Relaxed structures: CsOsF6

A uniaxial stress strained CsOsF6 along [1-100]. Positive strain is tensile. The atoms and the rest of the lattice relaxed, so that the only stress is the imposed one.

CsOsF6 (R-3), spin-polarized, relaxed in GAM (VASP):
{"group": "R-3", "cell": {"a": 7.993, "c": 8.177}, "sites": [["Cs", "3a", 0, 0, 0], ["F", "18f", 0.0641, 0.8475, 0.6367], ["Os", "3b", 0, 0, 0.5]]}

CsOsF6 (R-3), spin-polarized, relaxed in r2SCAN+D3(BJ)-ATM (our DFT code):
{"group": "R-3", "cell": {"a": 7.797, "c": 7.947}, "sites": [["Cs", "3a", 0, 0, 0], ["F", "18f", 0.0473, 0.8318, 0.6396], ["Os", "3b", 0, 0, 0.5]]}

CsOsF6 (R-3), spin-polarized, relaxed in LDA (SIESTA):
{"group": "R-3", "cell": {"a": 7.4, "c": 7.463}, "sites": [["Cs", "3a", 0, 0, 0], ["F", "18f", 0.0373, 0.8157, 0.6482], ["Os", "3b", 0, 0, 0.5]]}

CsOsF6 (R-3), -3% uniaxial strain along [1-100], spin-polarized, relaxed in HSE06 (our DFT code) (doubtful: two programs disagree under PBEsol):
{"group": "P-1", "cell": {"a": 5.324, "b": 5.418, "c": 5.435, "alpha": 97.35, "beta": 95.29, "gamma": 95.39}, "sites": [["Cs", "1a", 0, 0, 0], ["F", "2i", 0.2188, 0.3018, 0.5813], ["F", "2i", 0.2971, 0.5814, 0.2265], ["F", "2i", 0.4179, 0.7806, 0.7059], ["Os", "1h", 0.5, 0.5, 0.5]]}

CsOsF6 (R-3), -3% uniaxial strain along [1-100], spin-polarized, relaxed in PBEsol (our DFT code) (doubtful: two programs disagree under PBEsol):
{"group": "P-1", "cell": {"a": 5.22, "b": 5.3, "c": 5.33, "alpha": 97.93, "beta": 95.61, "gamma": 95.78}, "sites": [["Cs", "1a", 0, 0, 0], ["F", "2i", 0.2029, 0.3065, 0.5806], ["F", "2i", 0.3005, 0.5786, 0.2115], ["F", "2i", 0.4226, 0.7983, 0.7031], ["Os", "1h", 0.5, 0.5, 0.5]]}

CsOsF6 (R-3), -3% uniaxial strain along [1-100], spin-polarized, relaxed in r2SCAN (our DFT code) (doubtful: two programs disagree under PBEsol):
{"group": "P-1", "cell": {"a": 5.151, "b": 5.232, "c": 5.293, "alpha": 97.66, "beta": 95.05, "gamma": 95.5}, "sites": [["Cs", "1a", 0, 0, 0], ["F", "2i", 0.1891, 0.3208, 0.5809], ["F", "2i", 0.3144, 0.577, 0.2003], ["F", "2i", 0.4255, 0.8123, 0.689], ["Os", "1h", 0.5, 0.5, 0.5]]}

CsOsF6 (R-3), -3% uniaxial strain along [1-100], spin-polarized, relaxed in GAM (VASP):
{"group": "P-1", "cell": {"a": 5.284, "b": 5.344, "c": 5.37, "alpha": 97.13, "beta": 95.42, "gamma": 95.67}, "sites": [["Cs", "1a", 0, 0, 0], ["F", "2i", 0.2036, 0.3088, 0.5822], ["F", "2i", 0.3043, 0.5802, 0.2104], ["F", "2i", 0.4212, 0.7972, 0.698], ["Os", "1h", 0.5, 0.5, 0.5]]}

CsOsF6 (R-3), -3% uniaxial strain along [1-100], spin-polarized, relaxed in r2SCAN+D3(BJ)-ATM (our DFT code):
{"group": "P-1", "cell": {"a": 5.109, "b": 5.201, "c": 5.258, "alpha": 97.63, "beta": 95.12, "gamma": 95.52}, "sites": [["Cs", "1a", 0, 0, 0], ["F", "2i", 0.1857, 0.3211, 0.5809], ["F", "2i", 0.3149, 0.5756, 0.1963], ["F", "2i", 0.425, 0.8156, 0.6871], ["Os", "1h", 0.5, 0.5, 0.5]]}

CsOsF6 (R-3), -3% uniaxial strain along [1-100], spin-polarized, relaxed in LDA (SIESTA):
{"group": "P-1", "cell": {"a": 4.824, "b": 4.95, "c": 4.986, "alpha": 98.03, "beta": 95.67, "gamma": 95.73}, "sites": [["Cs", "1a", 0, 0, 0], ["F", "2i", 0.1637, 0.3194, 0.5803], ["F", "2i", 0.3121, 0.5694, 0.1722], ["F", "2i", 0.4262, 0.8385, 0.6845], ["Os", "1h", 0.5, 0.5, 0.5]]}

CsOsF6 (R-3), -1.5% uniaxial strain along [1-100], spin-polarized, relaxed in HSE06 (our DFT code) (doubtful: two programs disagree under PBEsol):
{"group": "P-1", "cell": {"a": 5.383, "b": 5.429, "c": 5.438, "alpha": 97.02, "beta": 95.92, "gamma": 96.01}, "sites": [["Cs", "1a", 0, 0, 0], ["F", "2i", 0.2268, 0.2921, 0.5804], ["F", "2i", 0.2904, 0.5816, 0.2309], ["F", "2i", 0.4181, 0.7726, 0.7118], ["Os", "1h", 0.5, 0.5, 0.5]]}

CsOsF6 (R-3), -1.5% uniaxial strain along [1-100], spin-polarized, relaxed in PBEsol (our DFT code) (doubtful: two programs disagree under PBEsol):
{"group": "P-1", "cell": {"a": 5.273, "b": 5.311, "c": 5.323, "alpha": 97.42, "beta": 96.31, "gamma": 96.42}, "sites": [["Cs", "1a", 0, 0, 0], ["F", "2i", 0.2074, 0.3, 0.5788], ["F", "2i", 0.2976, 0.5782, 0.2114], ["F", "2i", 0.4221, 0.793, 0.7043], ["Os", "1h", 0.5, 0.5, 0.5]]}

CsOsF6 (R-3), -1.5% uniaxial strain along [1-100], spin-polarized, relaxed in r2SCAN (our DFT code) (doubtful: two programs disagree under PBEsol):
{"group": "P-1", "cell": {"a": 5.206, "b": 5.246, "c": 5.276, "alpha": 97.12, "beta": 95.81, "gamma": 96.03}, "sites": [["Cs", "1a", 0, 0, 0], ["F", "2i", 0.1926, 0.3159, 0.5778], ["F", "2i", 0.3133, 0.5769, 0.1983], ["F", "2i", 0.4243, 0.8078, 0.6891], ["Os", "1h", 0.5, 0.5, 0.5]]}

CsOsF6 (R-3), -1.5% uniaxial strain along [1-100], spin-polarized, relaxed in r2SCAN+D3(BJ)-ATM (our DFT code):
{"group": "P-1", "cell": {"a": 5.168, "b": 5.21, "c": 5.239, "alpha": 97.15, "beta": 95.79, "gamma": 96.1}, "sites": [["Cs", "1a", 0, 0, 0], ["F", "2i", 0.1889, 0.317, 0.5782], ["F", "2i", 0.3141, 0.5761, 0.1947], ["F", "2i", 0.425, 0.8117, 0.6878], ["Os", "1h", 0.5, 0.5, 0.5]]}

CsOsF6 (R-3), -1.5% uniaxial strain along [1-100], spin-polarized, relaxed in LDA (SIESTA):
{"group": "P-1", "cell": {"a": 4.885, "b": 4.95, "c": 4.962, "alpha": 97.5, "beta": 96.26, "gamma": 96.34}, "sites": [["Cs", "1a", 0, 0, 0], ["F", "2i", 0.1655, 0.3169, 0.5767], ["F", "2i", 0.3133, 0.5716, 0.17], ["F", "2i", 0.4264, 0.8353, 0.6855], ["Os", "1h", 0.5, 0.5, 0.5]]}

CsOsF6 (R-3), +1.5% uniaxial strain along [1-100], spin-polarized, relaxed in HSE06 (our DFT code) (doubtful: two programs disagree under PBEsol):
{"group": "P-1", "cell": {"a": 5.443, "b": 5.446, "c": 5.493, "alpha": 97.23, "beta": 97.27, "gamma": 96.05}, "sites": [["Cs", "1a", 0, 0, 0], ["F", "2i", 0.2397, 0.5806, 0.2762], ["F", "2i", 0.278, 0.2432, 0.5791], ["F", "2i", 0.4187, 0.7258, 0.757], ["Os", "1h", 0.5, 0.5, 0.5]]}

CsOsF6 (R-3), +1.5% uniaxial strain along [1-100], spin-polarized, relaxed in PBEsol (our DFT code) (doubtful: two programs disagree under PBEsol):
{"group": "P-1", "cell": {"a": 5.319, "b": 5.327, "c": 5.378, "alpha": 97.61, "beta": 97.76, "gamma": 96.27}, "sites": [["Cs", "1a", 0, 0, 0], ["F", "2i", 0.2115, 0.5775, 0.2916], ["F", "2i", 0.2943, 0.216, 0.5759], ["F", "2i", 0.4228, 0.7107, 0.7842], ["Os", "1h", 0.5, 0.5, 0.5]]}

CsOsF6 (R-3), +1.5% uniaxial strain along [1-100], spin-polarized, relaxed in r2SCAN (our DFT code) (doubtful: two programs disagree under PBEsol):
{"group": "P-1", "cell": {"a": 5.251, "b": 5.268, "c": 5.321, "alpha": 97.02, "beta": 97.26, "gamma": 96.0}, "sites": [["Cs", "1a", 0, 0, 0], ["F", "2i", 0.1947, 0.5759, 0.3102], ["F", "2i", 0.3121, 0.1996, 0.576], ["F", "2i", 0.4253, 0.6924, 0.7999], ["Os", "1h", 0.5, 0.5, 0.5]]}

CsOsF6 (R-3), +1.5% uniaxial strain along [1-100], spin-polarized, relaxed in GAM (VASP):
{"group": "P-1", "cell": {"a": 5.351, "b": 5.369, "c": 5.452, "alpha": 97.37, "beta": 97.6, "gamma": 95.49}, "sites": [["Cs", "1a", 0, 0, 0], ["F", "2i", 0.2102, 0.58, 0.2956], ["F", "2i", 0.298, 0.2181, 0.579], ["F", "2i", 0.422, 0.7095, 0.7824], ["Os", "1h", 0.5, 0.5, 0.5]]}

CsOsF6 (R-3), +1.5% uniaxial strain along [1-100], spin-polarized, relaxed in r2SCAN+D3(BJ)-ATM (our DFT code):
{"group": "P-1", "cell": {"a": 5.202, "b": 5.231, "c": 5.293, "alpha": 96.91, "beta": 97.27, "gamma": 96.1}, "sites": [["Cs", "1a", 0, 0, 0], ["F", "2i", 0.1903, 0.5751, 0.311], ["F", "2i", 0.3132, 0.1949, 0.5752], ["F", "2i", 0.4242, 0.6898, 0.8029], ["Os", "1h", 0.5, 0.5, 0.5]]}

CsOsF6 (R-3), +3% uniaxial strain along [1-100], spin-polarized, relaxed in HSE06 (our DFT code) (doubtful: two programs disagree under PBEsol):
{"group": "P-1", "cell": {"a": 5.446, "b": 5.451, "c": 5.541, "alpha": 97.91, "beta": 97.95, "gamma": 95.35}, "sites": [["Cs", "1a", 0, 0, 0], ["F", "2i", 0.2425, 0.581, 0.2718], ["F", "2i", 0.2753, 0.2487, 0.5753], ["F", "2i", 0.4179, 0.7313, 0.7523], ["Os", "1h", 0.5, 0.5, 0.5]]}

CsOsF6 (R-3), +3% uniaxial strain along [1-100], spin-polarized, relaxed in PBEsol (our DFT code) (doubtful: two programs disagree under PBEsol):
{"group": "P-1", "cell": {"a": 5.322, "b": 5.334, "c": 5.426, "alpha": 98.21, "beta": 98.51, "gamma": 95.61}, "sites": [["Cs", "1a", 0, 0, 0], ["F", "2i", 0.2113, 0.5775, 0.289], ["F", "2i", 0.2945, 0.2195, 0.5736], ["F", "2i", 0.4229, 0.7146, 0.7809], ["Os", "1h", 0.5, 0.5, 0.5]]}

CsOsF6 (R-3), +3% uniaxial strain along [1-100], spin-polarized, relaxed in r2SCAN (our DFT code) (doubtful: two programs disagree under PBEsol):
{"group": "P-1", "cell": {"a": 5.244, "b": 5.275, "c": 5.379, "alpha": 97.46, "beta": 98.0, "gamma": 95.43}, "sites": [["Cs", "1a", 0, 0, 0], ["F", "2i", 0.1932, 0.5754, 0.3085], ["F", "2i", 0.3129, 0.2028, 0.5755], ["F", "2i", 0.4261, 0.696, 0.796], ["Os", "1h", 0.5, 0.5, 0.5]]}

CsOsF6 (R-3), +3% uniaxial strain along [1-100], other dimensions held, spin-polarized, relaxed in HSE06 (our DFT code) (doubtful: two programs disagree under PBEsol):
{"group": "P-1", "cell": {"a": 5.47, "b": 5.47, "c": 5.561, "alpha": 97.69, "beta": 97.69, "gamma": 95.89}, "sites": [["Cs", "1a", 0, 0, 0], ["F", "2i", 0.2572, 0.2649, 0.575], ["F", "2i", 0.2615, 0.5819, 0.257], ["F", "2i", 0.4183, 0.7461, 0.7357], ["Os", "1h", 0.5, 0.5, 0.5]]}

CsOsF6 (R-3), +3% uniaxial strain along [1-100], other dimensions held, spin-polarized, relaxed in PBEsol (our DFT code) (doubtful: two programs disagree under PBEsol):
{"group": "P-1", "cell": {"a": 5.357, "b": 5.357, "c": 5.447, "alpha": 98.08, "beta": 98.08, "gamma": 96.27}, "sites": [["Cs", "1a", 0, 0, 0], ["F", "2i", 0.231, 0.2788, 0.5746], ["F", "2i", 0.2738, 0.5796, 0.2316], ["F", "2i", 0.4209, 0.7731, 0.7231], ["Os", "1h", 0.5, 0.5, 0.5]]}

CsOsF6 (R-3), +3% uniaxial strain along [1-100], other dimensions held, spin-polarized, relaxed in r2SCAN (our DFT code) (doubtful: two programs disagree under PBEsol):
{"group": "P-1", "cell": {"a": 5.291, "b": 5.291, "c": 5.379, "alpha": 97.63, "beta": 97.63, "gamma": 95.82}, "sites": [["Cs", "1a", 0, 0, 0], ["F", "2i", 0.2047, 0.3097, 0.5748], ["F", "2i", 0.3023, 0.5739, 0.2047], ["F", "2i", 0.4236, 0.8012, 0.6923], ["Os", "1h", 0.5, 0.5, 0.5]]}

CsOsF6 (R-3), +3% uniaxial strain along [1-100], other dimensions held, spin-polarized, relaxed in GAM (VASP):
{"group": "P-1", "cell": {"a": 5.428, "b": 5.428, "c": 5.518, "alpha": 97.87, "beta": 97.87, "gamma": 96.06}, "sites": [["Cs", "1a", 0, 0, 0], ["F", "2i", 0.242, 0.5821, 0.2656], ["F", "2i", 0.2665, 0.2466, 0.5775], ["F", "2i", 0.4185, 0.7385, 0.7539], ["Os", "1h", 0.5, 0.5, 0.5]]}

CsOsF6 (R-3), +3% uniaxial strain along [1-100], other dimensions held, spin-polarized, relaxed in r2SCAN+D3(BJ)-ATM (our DFT code):
{"group": "P-1", "cell": {"a": 5.253, "b": 5.253, "c": 5.341, "alpha": 97.65, "beta": 97.65, "gamma": 95.85}, "sites": [["Cs", "1a", 0, 0, 0], ["F", "2i", 0.2004, 0.3117, 0.5747], ["F", "2i", 0.3043, 0.5728, 0.2001], ["F", "2i", 0.4238, 0.8057, 0.6899], ["Os", "1h", 0.5, 0.5, 0.5]]}
